Computed properties of MoTi5C4Si2 (P3m1)

MoTi5C4Si2 was derived from TaTi5C4Si2 (P3m1; itself made from Ti3C2Si by substitution) by replacing Ta by Mo.

r2SCAN: meta-GGA DFT (our DFT code), gave the structure
PBEsol: plane-wave DFT (our DFT code), relaxed for itself

Computing times, on virtual CPUs of a shared Intel Xeon server
Method | k-points | One run
r2SCAN (our DFT code) | 13×13×2 | 2 min on 1 CPU
PBEsol (our DFT code) | 13×13×2 | 81 s on 1 CPU
SCAN (GPAW) | 13×13×2 | not given
HSE06 (our DFT code) | 12×12×2 | 5.6 min on 6 CPUs
One run is the wall time to compute the 12-atom cell from scratch, at fixed geometry with those k-points, plus any analysis of its bands, orbitals and charges, which differs between methods.

The formation energy's elemental references include diamond-cubic C. The resistivity is only the part that phonons cause in a perfect, ordered crystal, by the Boltzmann equation with harmonic phonons and no thermal expansion. In tests, half of 74 compounds measured 1.1 to 2 times r2SCAN's value, or 1.2 to 2.1 times PBEsol's, in part from their defects. A quarter measured more, carbides often several times as much, and a few about a third less than was computed. The mean over directions is the inverse of the mean conductivity, and is near a polycrystal's value.

data_MoTi5C4Si2
_symmetry_space_group_name_H-M 'P3m1'
_symmetry_Int_Tables_number 156
_cell_length_a 3.07
_cell_length_b 3.07
_cell_length_c 17.527
_cell_angle_alpha 90
_cell_angle_beta 90
_cell_angle_gamma 120
loop_
_atom_site_label
_atom_site_fract_x
_atom_site_fract_y
_atom_site_fract_z
C1 0.3333 0.6667 0.4286
C2 0.6667 0.3333 0.9257
C3 0.3333 0.6667 0.0716
C4 0.6667 0.3333 0.5735
Si1 0 0 0.748
Si2 0 0 0.2502
Ti1 0.6667 0.3333 0.3654
Ti2 0.3333 0.6667 0.8618
Ti3 0.6667 0.3333 0.1347
Ti4 0 0 0.5029
Ti5 0 0 0.9981
Mo1 0.3333 0.6667 0.6395

Property | r2SCAN | PBEsol
Formation energy (eV/atom) | −0.863 | −0.835
Volume per atom (Å³) | 11.92 | 11.68
Resistivity from phonons at 300 K (mean over directions), in μΩ cm | 28.7 | 23.5
Bulk modulus (GPa) | n/a | 210

It has no band gap in r2SCAN, and the states at the Fermi level are mainly Ti d. It has none in HSE06 either.

At 0 K, r2SCAN finds no imaginary vibration in a supercell of 600 atoms.